Relaxed structures: IrPtSi2

The amount of Ru in IrPtSi2 was varied, by putting it in place of one Ir atom in cells of 32 and 16 atoms. In each cell the atoms and the lattice relaxed.

Ru substituting for Ir in IrPtSi2 (Pmn21), 12.5% Ru, relaxed in r2SCAN:
32
Lattice="0 5.455 6.0811 0 -5.4558 6.0818 7.0221 -5.4554 0.0003" pbc="T T T"
Si 3.532 -3.139 0.489
Pt 1.756 -1.372 1.211
Ir 5.328 -4.068 1.809
Si 0.022 -0.364 2.577
Si 1.756 -2.335 3.502
Si 5.273 -2.314 3.522
Pt 3.518 -4.104 4.241
Pt 7.018 -4.105 4.279
Ir 3.495 -6.837 4.847
Ir 0.011 -1.384 4.839
Ir 3.5 -1.384 4.839
Ir 0.016 4.073 4.846
Si 5.253 -5.09 5.622
Si 1.756 0.378 5.627
Si 5.28 0.365 5.622
Si 1.756 -5.059 5.657
Si 0.045 -3.126 6.545
Si 3.466 -3.126 6.545
Si 7.001 -3.14 6.571
Pt 5.266 -6.804 7.3
Pt 1.756 -1.356 7.295
Pt 5.268 -1.349 7.3
Ru 1.756 -4.089 7.908
Ir 5.205 -4.069 7.89
Ir 1.756 1.37 7.886
Si 3.489 -5.819 8.659
Si 7.021 -5.823 8.659
Si 3.512 -0.367 8.659
Si 1.756 -2.34 9.581
Si 5.26 -2.314 9.603
Pt 7.016 -4.104 10.322
Pt 3.515 -4.105 10.361

Ru substituting for Ir in IrPtSi2 (Pmn21), 12.5% Ru, relaxed in PBE:
32
Lattice="0 5.4861 6.1177 0 -5.4864 6.118 7.0722 -5.4863 0.0001" pbc="T T T"
Si 3.557 -3.155 0.496
Pt 1.768 -1.384 1.217
Ir 5.364 -4.095 1.822
Si 0.024 -0.361 2.588
Si 1.768 -2.351 3.528
Si 5.31 -2.329 3.548
Pt 3.542 -4.123 4.264
Pt 7.067 -4.123 4.301
Ir 3.518 -6.872 4.878
Ir 0.011 -1.388 4.871
Ir 3.525 -1.388 4.871
Ir 0.018 4.1 4.878
Si 1.768 -5.091 5.687
Si 5.291 -5.123 5.651
Si 1.768 0.376 5.655
Si 5.318 0.364 5.651
Si 7.052 -3.155 6.614
Si 0.045 -3.14 6.59
Si 3.492 -3.14 6.59
Pt 5.303 -6.847 7.341
Pt 1.768 -1.367 7.337
Pt 5.306 -1.361 7.341
Ir 5.244 -4.095 7.94
Ir 1.768 1.375 7.935
Ru 1.768 -4.115 7.957
Si 7.07 -5.852 8.706
Si 3.512 -5.848 8.706
Si 3.538 -0.366 8.706
Si 1.768 -2.356 9.641
Si 5.298 -2.329 9.665
Pt 3.541 -4.123 10.419
Pt 7.066 -4.123 10.381

Ru substituting for Ir in IrPtSi2 (Pmn21), 25% Ru, relaxed in r2SCAN:
16
Lattice="-3.4735 5.4674 0.003 -3.4735 -5.4674 -0.003 3.4735 0.0033 6.1159" pbc="T T T"
Si -3.449 -3.139 0.467
Si -3.498 2.328 0.47
Pt -5.21 -1.369 1.229
Pt -1.737 -1.359 1.22
Ru -1.737 -4.095 1.832
Ir -1.737 1.381 1.811
Si -3.481 -0.355 2.596
Si 0.008 -0.355 2.596
Si -1.737 -2.345 3.495
Si -1.737 3.15 3.536
Pt -3.47 1.357 4.288
Pt -0.003 1.357 4.288
Ir -0.032 -1.382 4.863
Ir 0.032 4.085 4.866
Si -1.737 0.407 5.714
Si 1.737 0.364 5.654

Ru substituting for Ir in IrPtSi2 (Pmn21), 25% Ru, relaxed in PBE:
16
Lattice="-3.4969 5.499 0.003 -3.4969 -5.499 -0.003 3.4969 0.0032 6.1542" pbc="T T T"
Si -3.472 -3.155 0.474
Si -3.521 2.344 0.477
Pt -5.245 -1.381 1.235
Pt -1.748 -1.371 1.225
Ru -1.748 -4.123 1.846
Ir -1.748 1.385 1.824
Si -3.505 -0.353 2.609
Si 0.008 -0.353 2.609
Si -1.748 -2.363 3.519
Si -1.748 3.165 3.563
Pt -3.493 1.369 4.313
Pt -0.004 1.369 4.313
Ir -0.034 -1.387 4.896
Ir 0.034 4.112 4.899
Si -1.748 0.406 5.747
Si 1.748 0.362 5.685
